Computed properties of CoAuSi4 (R-3m)

The starting structure is that of NiSi2 (Fm-3m), with Ni replaced by equal parts of Co and Au in one ordered arrangement.

Method
Structure relaxed by PBE in the program Quantum ESPRESSO. Relaxed separately: the machine-learned potential PET-OMat-S.

Computing times, on virtual CPUs of a shared server
Method | k-points | One run
PBE (Quantum ESPRESSO) | 10×10×10 | 88 s on 6 CPUs
PET-OMat-S | n/a | under 1 s on 1 CPU
One run is the wall time to compute the 6-atom cell from scratch, at fixed geometry with those k-points, plus any analysis of its bands, orbitals and charges, which differs between methods.

The density of states is a broadened average over interpolated bands, and can be 20% or more from the value at the Fermi level itself. The properties listed below are for a state with no moment on Co.

Properties
Method | Formation energy (eV/atom) | Volume per atom (Å³) | Bulk modulus (GPa) | Density of states at E_F (states/eV per atom)
PBE | −0.106 | 15.35 | n/a | 0.36
PET-OMat-S | −0.117 | 15.28 | 135 | n/a

It has no band gap in PBE.

Stability
At 0 K, PET-OMat-S finds no imaginary vibration in a supercell of 24 atoms.

Structure
The crystal is trigonal (R-3m). Its primitive cell in fractional coordinates:
a, b, c = 3.91, 3.91, 7.31 Å; α, β, γ = 105.51°, 90°, 120°
Si 0.632 0.2641 0.8962
Si 0.8906 0.7812 0.6717
Si 0.1094 0.2188 0.3283
Si 0.368 0.7359 0.1038
Co 0 0 0
Au 0.5 0 0.5